CaTaO3 (P4/mbm)

This crystal was derived from SrTaO3 (P4/mbm) by replacing Sr by Ca.

Method
r2SCAN: meta-GGA DFT (our DFT code), gave the structure
HSE06: hybrid DFT (our DFT code), relaxed for itself
PBEsol: plane-wave DFT (VASP), relaxed for itself
HISS+SOC: hybrid DFT (our DFT code), relaxed for itself

Computing times, on virtual CPUs of a shared AMD EPYC server
Method | k-points | One run
r2SCAN (our DFT code) | 6×6×8 | 43 s on 1 CPU
r2SCAN (VASP) | 6×6×8 | not given
PBEsol (VASP) | 6×6×8 | not given
r2SCAN+D3(BJ)-ATM (our DFT code) | 6×6×8 | 26 s on 1 CPU
HSE06 (our DFT code) | 6×6×8 | 73 s on 4 CPUs
HISS+SOC (our DFT code) | 6×6×8 | 4 min on 16 CPUs
One run is the wall time to compute the 10-atom cell from scratch, at fixed geometry with those k-points, plus any analysis of its bands, orbitals and charges, which differs between methods.

A machine-learned potential finds that this structure, once disturbed, distorts and gains at least 26 meV per atom. HSE06 tends to make a metal's bands too wide and its moments too large, so a GGA is often nearer to measurement. HISS+SOC tends to make a metal's bands too wide and its moments too large, so a GGA is often nearer to measurement. HISS is a doubly range-separated hybrid on PBE, with exact exchange only at middle range. The density of states is a broadened average over interpolated bands, and can be 20% or more from the value at the Fermi level itself.

Properties
Property | r2SCAN | HSE06 | PBEsol | HISS+SOC
Formation energy (eV/atom) | −3.060 | −2.846 | −2.931 | n/a
Volume per atom (Å³) | 12.30 | 12.28 | 12.22 | 12.17
Bulk modulus (GPa) | n/a | 185 | 182 | n/a
Density of states within 0.4 eV of E_F (states/eV per atom) | 0.26 | 0.22 | 0.25 | 0.21
Shear modulus (GPa) | n/a | 79 | 79 | n/a
Debye temperature from elasticity (K) | n/a | 477 | 475 | n/a

It has no band gap in r2SCAN, and the states at the Fermi level are mainly Ta d. It has none in HSE06 or HISS+SOC either.

Stability
At 0 K, PBEsol finds no imaginary vibration at the zone centre, though the machine-learned potential MACE-MPA-0 finds it unstable, with imaginary vibration at the zone centre (down to 54i cm⁻¹).

Structure
{"space_group": "P4/mbm (No. 127)", "abc_angstrom": [5.524, 5.524, 4.03], "angles": [90, 90, 90], "sites": [["O", "2b", 0, 0, 0.5], ["O", "4g", 0.3139, 0.1861, 0], ["Ca", "2c", 0, 0.5, 0.5], ["Ta", "2a", 0, 0, 0]]}